Relaxed structures: NiCu

Films of NiCu with (110) faces were cut to different thicknesses. Each has the bulk's composition, and bare surfaces. Indices refer to the conventional cell of the ordered crystal (P4/mmm). On the cubic axes of the simpler crystal in which Ni and Cu aren't told apart, (110) is of the type {100}. The in-plane lattice was held at the bulk's, and all atoms relaxed.

The (110) surface of NiCu (P4/mmm), 3.5 Å film, relaxed in PBEsol (VASP):
4
Lattice="3.5445 0 0 0 3.49 0 0 0 14.7452" pbc="T T F"
Cu 1.772 0 6.491
Ni 0 1.745 6.59
Ni 0 0 8.156
Cu 1.772 1.745 8.255
